Trigonal Fe3NiS6 from first principles

Fe3NiS6 was built from V3NiS6 (R-3) by replacing V by Fe.

Method
r2SCAN: meta-GGA DFT (VASP), gave the structure
PBEsol: plane-wave DFT (Quantum ESPRESSO), relaxed for itself
PET-OMat-S: machine-learned potential, relaxed for itself

Computing times, on virtual CPUs of a shared AMD EPYC server
Method | k-points | One run
r2SCAN (VASP) | 7×7×7 | not given
PBEsol (Quantum ESPRESSO) | 7×7×7 | 5.2 min on 16 CPUs
HSE06 (VASP) | 4×4×4 | not given
PET-OMat-S | n/a | under 1 s on 1 CPU
PBEsol+DMFT (w2dynamics) | 8×8×8 | not given
One run is the wall time to compute the 10-atom cell from scratch, at fixed geometry with those k-points, plus any analysis of its bands, orbitals and charges, which differs between methods. DMFT's k-points and times are for primitive cells, which can have fewer atoms, and one run covers its bands and all the iterations of its loop.

A machine-learned potential finds that this structure, once disturbed, distorts and gains at least 12 meV per atom. r2SCAN tends to overstate a metal's moments. The formation energy's elemental references include the S8 molecule. The density of states is a broadened average over interpolated bands, and can be 20% or more from the value at the Fermi level itself. Bulk Fe3NiS6 was computed with parallel spins. At its relaxed geometry under PBEsol, one antiparallel start ends within 15 meV per magnetic atom, so the true order is left open. That test may not hold for r2SCAN, which finds much larger moments.

Structure
The crystal is trigonal (R-3). Its primitive cell in extended XYZ format, in Å:
10
Lattice="2.9082 1.679 5.502 -2.9082 1.679 5.502 0 -3.3581 5.502" pbc="T T T"
S -0.929 -1.785 6.968
S 0.929 1.785 9.538
S -1.081 1.697 6.968
S 1.081 -1.697 9.538
S 2.01 0.088 6.968
S -2.01 -0.088 9.538
Fe 0 0 8.253
Fe 0 0 13.574
Fe 0 0 2.932
Ni 0 0 0

Properties
Formation energy (eV/atom): PBEsol gives −0.456, PET-OMat-S gives −0.335
Spin moment per atom (μB): PBEsol gives 0.28
Volume per atom (Å³): PBEsol gives 14.06, PET-OMat-S gives 15.07
Density of states at E_F (states/eV per atom): PBEsol gives 0.97

Dynamical mean-field theory (PBEsol+DMFT in w2dynamics; U = 6.6 eV and J = 0.82 eV on Fe d; U = 8.5 eV and J = 0.93 eV on Ni d; a static U of 3 eV on S p) describes the paramagnet at 600 K. Such results depend on U and J, and some true Mott insulators stay metals. The paramagnet is a metal whose carriers scatter strongly off the large moments of Fe, so no mass enhancement is given. It has unscreened d moments of up to 2.1 μB.

Stability
At 0 K, PET-OMat-S finds it unstable, with imaginary vibration at the zone centre (down to 109i cm⁻¹).